Relaxed structures: CoFe

In CoFe, one Co atom in 16 was replaced by Ge or As. All runs used one cell of 32 atoms, in which the atoms and the lattice relaxed.

Ge substituting for Co in CoFe (Pm-3m), 1 in 16, spin-polarized, relaxed in PBEsol:
{"group": "Fm-3m", "cell": {"a": 11.22}, "sites": [["Co", "4b", 0, 0, 0.5], ["Co", "8c", 0.25, 0.25, 0.25], ["Co", "24d", 0, 0.25, 0.25], ["Co", "24e", 0, 0, 0.252], ["Fe", "32f", 0.1253, 0.1253, 0.3747], ["Fe", "32f", 0.1265, 0.1265, 0.1265], ["Ge", "4a", 0, 0, 0]]}

Ge substituting for Co in CoFe (Pm-3m), 1 in 16, spin-polarized, relaxed in r2SCAN:
{"group": "Fm-3m", "cell": {"a": 11.387}, "sites": [["Co", "4b", 0, 0, 0.5], ["Co", "8c", 0.25, 0.25, 0.25], ["Co", "24d", 0, 0.25, 0.25], ["Co", "24e", 0, 0, 0.2495], ["Fe", "32f", 0.1246, 0.1246, 0.3754], ["Fe", "32f", 0.1277, 0.1277, 0.1277], ["Ge", "4a", 0, 0, 0]]}

As substituting for Co in CoFe (Pm-3m), 1 in 16, spin-polarized, relaxed in PBEsol:
{"group": "Fm-3m", "cell": {"a": 11.211}, "sites": [["As", "4a", 0, 0, 0], ["Co", "4b", 0, 0, 0.5], ["Co", "8c", 0.25, 0.25, 0.25], ["Co", "24d", 0, 0.25, 0.25], ["Co", "24e", 0, 0, 0.2559], ["Fe", "32f", 0.1247, 0.1247, 0.1247], ["Fe", "32f", 0.1261, 0.1261, 0.3739]]}

As substituting for Co in CoFe (Pm-3m), 1 in 16, spin-polarized, relaxed in r2SCAN:
{"group": "Fm-3m", "cell": {"a": 11.395}, "sites": [["As", "4a", 0, 0, 0], ["Co", "4b", 0, 0, 0.5], ["Co", "8c", 0.25, 0.25, 0.25], ["Co", "24d", 0, 0.25, 0.25], ["Co", "24e", 0, 0, 0.2506], ["Fe", "32f", 0.1247, 0.1247, 0.3753], ["Fe", "32f", 0.128, 0.128, 0.128]]}
